Relaxed structures: ZnGeP2

One point defect at a time was put into ZnGeP2: Zn vacancy; Ge vacancy; Cu interstitial. The perfect cell has 32 atoms. Its lattice was held, and the atoms relaxed.

A neutral Zn vacancy in ZnGeP2 (I-42d), 32-atom cell, relaxed in r2SCAN (VASP):
{"group": "I-4", "cell": {"a": 7.699, "c": 21.45}, "sites": [["Ge", "4e", 0, 0, 0.2492], ["Ge", "4f", 0, 0.5, 0.5002], ["Ge", "8g", 0.2442, 0.7506, 0.6229], ["P", "8g", 0.0006, 0.2501, 0.8138], ["P", "8g", 0.0017, 0.758, 0.5576], ["P", "8g", 0.0027, 0.7475, 0.0626], ["P", "8g", 0.0031, 0.2474, 0.3127], ["Zn", "2a", 0, 0, 0], ["Zn", "2c", 0, 0.5, 0.25], ["Zn", "2d", 0, 0.5, 0.75], ["Zn", "8g", 0.2454, 0.2468, 0.6228]]}

A neutral Zn vacancy in ZnGeP2 (I-42d), 32-atom cell, relaxed in PBEsol (GPAW):
{"group": "I-4", "cell": {"a": 7.682, "c": 21.458}, "sites": [["Ge", "4e", 0, 0, 0.2481], ["Ge", "4f", 0, 0.5, 0.501], ["Ge", "8g", 0.2423, 0.7518, 0.6222], ["P", "8g", 0.0006, 0.7485, 0.0627], ["P", "8g", 0.0008, 0.7469, 0.8147], ["P", "8g", 0.0011, 0.7679, 0.5547], ["P", "8g", 0.0011, 0.2483, 0.3126], ["Zn", "2a", 0, 0, 0], ["Zn", "2c", 0, 0.5, 0.25], ["Zn", "2d", 0, 0.5, 0.75], ["Zn", "8g", 0.2422, 0.2461, 0.6221]]}

A neutral Zn vacancy in ZnGeP2 (I-42d), 32-atom cell, relaxed in LDA (CP2K):
{"group": "I-4", "cell": {"a": 7.606, "c": 21.217}, "sites": [["Ge", "4e", 0, 0, 0.2482], ["Ge", "4f", 0, 0.5, 0.5009], ["Ge", "8g", 0.2425, 0.7519, 0.6222], ["P", "8g", 0, 0.2524, 0.8147], ["P", "8g", 0.0013, 0.7477, 0.0627], ["P", "8g", 0.0017, 0.7671, 0.5546], ["P", "8g", 0.0018, 0.2475, 0.3126], ["Zn", "2a", 0, 0, 0], ["Zn", "2c", 0, 0.5, 0.25], ["Zn", "2d", 0, 0.5, 0.75], ["Zn", "8g", 0.2423, 0.2462, 0.6221]]}

A neutral Ge vacancy in ZnGeP2 (I-42d), 32-atom cell, relaxed in r2SCAN (VASP):
{"group": "I-4", "cell": {"a": 7.699, "c": 21.45}, "sites": [["Ge", "2b", 0, 0, 0.5], ["Ge", "2c", 0, 0.5, 0.25], ["Ge", "2d", 0, 0.5, 0.75], ["Ge", "8g", 0.2421, 0.253, 0.1228], ["P", "8g", 0, 0.7574, 0.0593], ["P", "8g", 0.0008, 0.2518, 0.3127], ["P", "8g", 0.0033, 0.2477, 0.563], ["P", "8g", 0.0047, 0.7485, 0.8131], ["Zn", "4e", 0, 0, 0.2498], ["Zn", "4f", 0, 0.5, 0.0002], ["Zn", "8g", 0.2459, 0.7528, 0.1235]]}

A neutral Ge vacancy in ZnGeP2 (I-42d), 32-atom cell, relaxed in PBEsol (GPAW):
{"group": "I-4", "cell": {"a": 7.682, "c": 21.458}, "sites": [["Ge", "2b", 0, 0, 0.5], ["Ge", "2c", 0, 0.5, 0.25], ["Ge", "2d", 0, 0.5, 0.75], ["Ge", "8g", 0.2393, 0.2495, 0.1214], ["P", "8g", 0.0011, 0.2521, 0.3144], ["P", "8g", 0.0013, 0.2512, 0.5624], ["P", "8g", 0.0017, 0.7724, 0.0555], ["P", "8g", 0.0023, 0.7512, 0.8128], ["Zn", "4e", 0, 0, 0.2515], ["Zn", "4f", 0, 0.5, 0.003], ["Zn", "8g", 0.2435, 0.7536, 0.1225]]}

A neutral Ge vacancy in ZnGeP2 (I-42d), 32-atom cell, relaxed in LDA (CP2K):
{"group": "I-4", "cell": {"a": 7.606, "c": 21.217}, "sites": [["Ge", "2b", 0, 0, 0.5], ["Ge", "2c", 0, 0.5, 0.25], ["Ge", "2d", 0, 0.5, 0.75], ["Ge", "8g", 0.2397, 0.2497, 0.1215], ["P", "8g", 0.0004, 0.2527, 0.3142], ["P", "8g", 0.001, 0.7723, 0.0559], ["P", "8g", 0.002, 0.2503, 0.5624], ["P", "8g", 0.003, 0.7502, 0.8128], ["Zn", "4e", 0, 0, 0.2513], ["Zn", "4f", 0, 0.5, 0.0028], ["Zn", "8g", 0.2439, 0.7534, 0.1227]]}

A neutral Cu interstitial in ZnGeP2 (I-42d), 32-atom cell, relaxed in r2SCAN (VASP):
33
Lattice="5.4443 5.4443 0 -5.4443 5.4443 0 5.4443 0 10.7251" pbc="T T T"
P 1.392 1.344 1.328
P -1.352 4.065 1.313
P 4.052 4.101 1.328
P 1.352 6.824 1.313
Zn -0.016 2.72 2.685
Ge 2.649 5.433 2.661
Cu 5.444 5.444 2.658
Ge -2.649 5.456 2.661
Zn 0.016 8.168 2.685
P 1.333 4.085 4.026
P -1.333 6.804 4.026
P 4.036 6.757 4.062
P 1.409 9.576 4.062
Zn 2.722 2.722 5.342
Ge 0 5.444 5.365
Ge 5.444 5.444 5.45
Zn 2.722 8.166 5.442
P 4.078 4.061 6.717
P 1.328 6.792 6.716
P 6.811 6.827 6.717
P 4.116 9.54 6.716
Ge 5.43 2.717 8.044
Ge 5.458 8.172 8.044
Zn 2.723 5.445 8.05
Zn 8.166 5.444 8.05
P 4.075 1.383 9.388
P 1.369 4.061 9.388
P 6.796 4.055 9.352
P 4.093 6.834 9.352
Ge 2.722 2.722 10.723
Zn 0 5.444 10.688
Zn 5.444 5.444 10.679
Ge 2.722 8.166 10.693

A neutral Cu interstitial in ZnGeP2 (I-42d), 32-atom cell, relaxed in PBEsol (GPAW):
33
Lattice="5.4322 5.4322 0 -5.4322 5.4322 0 5.4322 0 10.7288" pbc="T T T"
P 1.383 1.348 1.325
P -1.329 4.05 1.312
P 4.049 4.084 1.325
P 1.329 6.815 1.312
Zn -0.019 2.702 2.69
Ge -2.637 5.444 2.659
Ge 2.637 5.421 2.659
Cu 5.432 5.432 2.673
Zn 0.019 8.162 2.69
P 1.326 4.055 4.026
P -1.326 6.809 4.026
P 4.021 6.756 4.066
P 1.411 9.541 4.066
Zn 2.716 2.716 5.337
Ge 0 5.432 5.364
Zn 2.716 8.148 5.448
Ge 5.432 5.432 5.453
P 4.048 4.049 6.717
P 1.341 6.775 6.719
P 6.816 6.815 6.717
P 4.091 9.522 6.719
Ge 5.415 2.709 8.046
Ge 5.449 8.156 8.046
Zn 2.716 5.43 8.052
Zn 8.149 5.434 8.052
P 4.068 1.359 9.394
P 1.364 4.073 9.394
P 6.777 4.068 9.35
P 4.087 6.796 9.35
Ge 2.716 2.716 10.724
Zn 0 5.432 10.707
Zn 5.432 5.432 10.69
Ge 2.716 8.148 10.684

A neutral Cu interstitial in ZnGeP2 (I-42d), 32-atom cell, relaxed in LDA (CP2K):
33
Lattice="5.3786 5.3786 0 -5.3786 5.3786 0 5.3786 0 10.6084" pbc="T T T"
P 1.387 1.338 1.307
P -1.324 4.009 1.301
P 3.992 4.04 1.307
P 1.324 6.748 1.301
Ge -2.606 5.393 2.631
Ge 2.606 5.364 2.631
Cu 5.379 5.379 2.618
Zn -0.015 2.673 2.66
Zn 0.015 8.084 2.66
P 1.312 4.024 3.984
P -1.312 6.733 3.984
P 3.985 6.675 4.018
P 1.394 9.461 4.018
Zn 2.689 2.689 5.28
Ge 0 5.379 5.307
Ge 5.379 5.379 5.397
Zn 2.689 8.068 5.376
P 4.019 4.009 6.645
P 1.321 6.71 6.641
P 6.738 6.749 6.645
P 4.057 9.426 6.641
Ge 5.364 2.681 7.956
Zn 2.688 5.377 7.963
Zn 8.07 5.38 7.963
Ge 5.394 8.077 7.956
P 6.711 4.018 9.246
P 4.046 6.739 9.246
P 4.028 1.356 9.291
P 1.35 4.023 9.291
Ge 2.689 2.689 10.606
Zn 0 5.379 10.588
Zn 5.379 5.379 10.573
Ge 2.689 8.068 10.559
